Orthorhombic PtHg5 from first principles

PtHg5 was modelled from PtAu5 (Cmmm) by replacing Au by Hg.

How was it computed?
The geometry is from PBEsol (our DFT code, 420 eV cutoff) under symmetry constraints. Values from the hybrid HSE06 (our DFT code) follow a separate relaxation.

Computing times, on virtual CPUs of a shared AMD EPYC server
Method | k-points | One run
PBEsol (our DFT code) | 9×9×9 | 50 s on 1 CPU
HSE06 (our DFT code) | 7×7×7 | 36 s on 8 CPUs
One run is the wall time to compute the 6-atom cell from scratch, at fixed geometry with those k-points, plus any analysis of its bands, orbitals and charges, which differs between methods.

A machine-learned potential finds that this structure, once disturbed, distorts and gains at least 202 meV per atom. PBEsol: This metal's phonons change too much with the k-mesh or smearing to give. HSE06 tends to make a metal's bands too wide and its moments too large, so a GGA is often nearer to measurement. The density of states is a broadened average over interpolated bands, and can be 20% or more from the value at the Fermi level itself.

Where are the atoms?
{"space_group": "Cmmm (No. 65)", "abc_angstrom": [4.302, 13.502, 4.132], "angles": [90, 90, 90], "sites": [["Pt", "2a", 0, 0, 0], ["Hg", "2c", 0, 0.5, 0.5], ["Hg", "4i", 0, 0.3391, 0], ["Hg", "4j", 0, 0.1611, 0.5]]}

What is known of its stability?
At 0 K, PBEsol finds it unstable against strain. In PBEsol it is unstable against its elements.

What does the calculation predict?
Property | PBEsol | HSE06
Formation energy (eV/atom) | 0.107 | 0.096
Volume per atom (Å³) | 20.00 | 20.88
Density of states at E_F (states/eV per atom) | 0.43 | 0.30

It has no band gap in PBEsol. It has none in HSE06 either. Local-orbital PBEsol in the program SIESTA disagrees on the formation energy, giving −0.058 eV/atom. r2SCAN in our DFT code has no result, as its relaxation didn't settle in 14 steps. mBEEF in the program VASP has no result, as its relaxation didn't settle in 14 steps.